Relaxed structures: InGaSb2

Films of InGaSb2 with (110) faces were cut to different thicknesses. Each has the bulk's composition, and bare surfaces. Indices refer to the conventional cell of the ordered crystal (Pmc21). On the hexagonal axes of the simpler crystal in which Ga and In aren't told apart, (110) is of the type {10-10}. The in-plane lattice was held at the bulk's, and all atoms relaxed.

The (110) surface of InGaSb2 (Pmc21), 3.9 Å film, relaxed in r2SCAN:
8
Lattice="7.3749 0 0 0 8.9442 0 0 0 14.3748" pbc="T T F"
Sb 0.965 2.304 6.055
Sb 1.193 6.634 6.24
Ga 7.253 4.494 7.001
In 7.184 8.917 7.117
In 3.496 2.252 7.258
Ga 3.565 6.675 7.374
Sb 4.881 4.535 8.134
Sb 4.653 8.865 8.32

The (110) surface of InGaSb2 (Pmc21), 3.9 Å film, relaxed in PBEsol:
8
Lattice="7.3464 0 0 0 8.9072 0 0 0 14.3748" pbc="T T F"
Sb 0.968 2.293 6.042
Sb 1.187 6.607 6.221
Ga 7.222 4.474 6.998
In 7.154 8.88 7.105
In 3.481 2.242 7.27
Ga 3.548 6.648 7.376
Sb 4.861 4.515 8.154
Sb 4.641 8.829 8.333

The (110) surface of InGaSb2 (Pmc21), 7.7 Å film, relaxed in r2SCAN:
16
Lattice="7.3749 0 0 0 8.9442 0 0 0 18.225" pbc="T T F"
Sb 0.735 2.307 6.236
Sb 0.999 6.622 6.256
In 3.35 2.244 7.109
Ga 3.394 6.674 7.218
Ga 0.229 4.495 7.672
Sb 4.845 4.544 7.711
In 0.213 8.903 7.77
Sb 4.676 8.851 7.959
Sb 0.989 4.541 10.266
In 3.9 4.489 10.455
Sb 1.157 8.849 10.514
Ga 3.916 8.897 10.553
Ga 7.082 6.719 11.007
In 7.037 2.204 11.116
Sb 4.422 2.142 11.989
Sb 4.686 6.77 11.969

The (110) surface of InGaSb2 (Pmc21), 7.7 Å film, relaxed in PBEsol:
16
Lattice="7.3464 0 0 0 8.9072 0 0 0 18.225" pbc="T T F"
Sb 0.713 2.291 6.267
Sb 0.974 6.599 6.279
In 3.321 2.233 7.15
Ga 3.365 6.639 7.25
Ga 0.251 4.475 7.707
Sb 4.844 4.52 7.686
In 0.229 8.866 7.818
Sb 4.672 8.812 7.945
Sb 0.999 4.526 10.28
In 3.902 4.472 10.407
Sb 1.171 8.817 10.539
Ga 3.924 8.862 10.518
Ga 7.039 6.698 10.975
In 6.994 2.197 11.075
Sb 4.647 6.738 11.945
Sb 4.386 2.139 11.958

The (110) surface of InGaSb2 (Pmc21), 15.4 Å film, relaxed in r2SCAN:
32
Lattice="7.3749 0 0 0 8.9442 0 0 0 25.9252" pbc="T T F"
Sb 0.948 6.595 6.241
Sb 0.673 2.332 6.253
In 3.296 2.243 7.071
Ga 3.336 6.683 7.203
Ga 0.183 4.508 7.727
Sb 4.802 4.544 7.663
In 0.159 8.891 7.719
Sb 4.631 8.863 7.954
Sb 0.885 4.545 10.314
In 3.728 4.474 10.335
Sb 1.059 8.838 10.414
Ga 3.731 8.903 10.495
Ga 0.064 6.709 11.637
Sb 4.763 6.75 11.643
In 0.043 2.204 11.658
Sb 4.58 2.157 11.742
Sb 0.892 6.74 14.184
Sb 1.076 2.147 14.282
Ga 3.751 2.188 14.288
In 3.731 6.693 14.267
Ga 0.043 8.939 15.43
Sb 4.747 0.059 15.511
In 0.041 4.423 15.591
Sb 4.572 4.352 15.612
Sb 0.944 0.034 17.971
In 3.846 0.006 18.206
Ga 3.871 4.389 18.199
Sb 1.114 4.353 18.263
Ga 7.023 2.214 18.722
In 6.984 6.654 18.854
Sb 4.635 2.302 19.684
Sb 4.36 6.565 19.672

The (110) surface of InGaSb2 (Pmc21), 15.4 Å film, relaxed in PBEsol:
32
Lattice="7.3464 0 0 0 8.9072 0 0 0 25.9252" pbc="T T F"
Sb 0.656 2.319 6.299
Sb 0.929 6.564 6.279
In 3.269 2.231 7.138
Ga 3.309 6.651 7.264
Sb 4.796 4.52 7.672
Ga 0.196 4.486 7.774
In 0.163 8.85 7.761
Sb 4.62 8.824 7.991
Sb 0.889 4.523 10.341
In 3.721 4.455 10.328
Sb 1.059 8.801 10.438
Ga 3.721 8.866 10.514
Ga 0.064 6.677 11.649
Sb 4.745 6.715 11.649
In 0.039 2.195 11.668
Sb 4.561 2.154 11.744
Sb 0.888 6.706 14.181
Sb 1.072 2.145 14.276
Ga 3.737 2.183 14.277
In 3.713 6.665 14.257
Ga 0.048 8.902 15.411
Sb 4.732 0.059 15.487
Sb 4.563 4.337 15.584
In 0.048 4.405 15.598
Sb 0.947 0.036 17.935
In 3.836 0.01 18.164
Ga 3.869 4.374 18.151
Sb 1.123 4.34 18.253
Ga 6.983 2.209 18.661
In 6.942 6.63 18.787
Sb 4.602 2.296 19.646
Sb 4.329 6.541 19.626
